Relaxed structures: Sc4IrCu2In

One point defect at a time was put into Sc4IrCu2In: In vacancy; Ir vacancy. The perfect cell has 32 atoms. Its lattice was held, and the atoms relaxed.

Sc4IrCu2In (R-3m), relaxed in r2SCAN+D3(BJ):
{"group": "R-3m", "cell": {"a": 4.655, "c": 22.886}, "sites": [["Cu", "6c", 0, 0, 0.2433], ["In", "3b", 0, 0, 0.5], ["Ir", "3a", 0, 0, 0], ["Sc", "6c", 0, 0, 0.1161], ["Sc", "6c", 0, 0, 0.3682]]}

A neutral In vacancy in Sc4IrCu2In (R-3m), 32-atom cell, relaxed in r2SCAN:
{"group": "R-3m", "cell": {"a": 9.372, "c": 23.037}, "sites": [["Cu", "6c", 0, 0, 0.242], ["Cu", "18h", 0.0115, 0.5058, 0.7514], ["In", "9d", 0, 0.5, 0.5], ["Ir", "3a", 0, 0, 0], ["Ir", "9e", 0, 0.5, 0], ["Sc", "6c", 0, 0, 0.1167], ["Sc", "6c", 0, 0, 0.3691], ["Sc", "18h", 0.0051, 0.5025, 0.3688], ["Sc", "18h", 0.0194, 0.5097, 0.1188]]}

A neutral In vacancy in Sc4IrCu2In (R-3m), 32-atom cell, relaxed in PBEsol:
{"group": "R-3m", "cell": {"a": 9.288, "c": 22.847}, "sites": [["Cu", "6c", 0, 0, 0.2584], ["Cu", "18h", 0.012, 0.506, 0.2514], ["In", "9e", 0, 0.5, 0], ["Ir", "3b", 0, 0, 0.5], ["Ir", "9d", 0, 0.5, 0.5], ["Sc", "6c", 0, 0, 0.1308], ["Sc", "6c", 0, 0, 0.3832], ["Sc", "18h", 0.0052, 0.5026, 0.8691], ["Sc", "18h", 0.0198, 0.5099, 0.619]]}

A neutral In vacancy in Sc4IrCu2In (R-3m), 32-atom cell, relaxed in r2SCAN+D3(BJ):
{"group": "R-3m", "cell": {"a": 9.309, "c": 22.886}, "sites": [["Cu", "6c", 0, 0, 0.2423], ["Cu", "18h", 0.0118, 0.5059, 0.7513], ["In", "9d", 0, 0.5, 0.5], ["Ir", "3a", 0, 0, 0], ["Ir", "9e", 0, 0.5, 0], ["Sc", "6c", 0, 0, 0.1171], ["Sc", "6c", 0, 0, 0.3699], ["Sc", "18h", 0.0056, 0.5028, 0.369], ["Sc", "18h", 0.0208, 0.5104, 0.1194]]}

A neutral Ir vacancy in Sc4IrCu2In (R-3m), 32-atom cell, relaxed in r2SCAN:
{"group": "R-3m", "cell": {"a": 9.372, "c": 23.037}, "sites": [["Cu", "6c", 0, 0, 0.2397], ["Cu", "18h", 0.0005, 0.5002, 0.2438], ["In", "3b", 0, 0, 0.5], ["In", "9d", 0, 0.5, 0.5], ["Ir", "9e", 0, 0.5, 0], ["Sc", "6c", 0, 0, 0.1121], ["Sc", "6c", 0, 0, 0.3677], ["Sc", "18h", 0.0009, 0.5004, 0.1158], ["Sc", "18h", 0.0046, 0.5023, 0.3677]]}

A neutral Ir vacancy in Sc4IrCu2In (R-3m), 32-atom cell, relaxed in PBEsol:
{"group": "R-3m", "cell": {"a": 9.288, "c": 22.847}, "sites": [["Cu", "6c", 0, 0, 0.2392], ["Cu", "18h", 0.001, 0.5005, 0.2433], ["In", "3b", 0, 0, 0.5], ["In", "9d", 0, 0.5, 0.5], ["Ir", "9e", 0, 0.5, 0], ["Sc", "6c", 0, 0, 0.1119], ["Sc", "6c", 0, 0, 0.3678], ["Sc", "18h", 0.0007, 0.5003, 0.1159], ["Sc", "18h", 0.0043, 0.5022, 0.3679]]}

A neutral Ir vacancy in Sc4IrCu2In (R-3m), 32-atom cell, relaxed in r2SCAN+D3(BJ):
{"group": "R-3m", "cell": {"a": 9.309, "c": 22.886}, "sites": [["Cu", "6c", 0, 0, 0.2398], ["Cu", "18h", 0.0008, 0.5004, 0.2437], ["In", "3b", 0, 0, 0.5], ["In", "9d", 0, 0.5, 0.5], ["Ir", "9e", 0, 0.5, 0], ["Sc", "6c", 0, 0, 0.1117], ["Sc", "6c", 0, 0, 0.3676], ["Sc", "18h", 0.0006, 0.5003, 0.116], ["Sc", "18h", 0.0028, 0.5014, 0.3678]]}
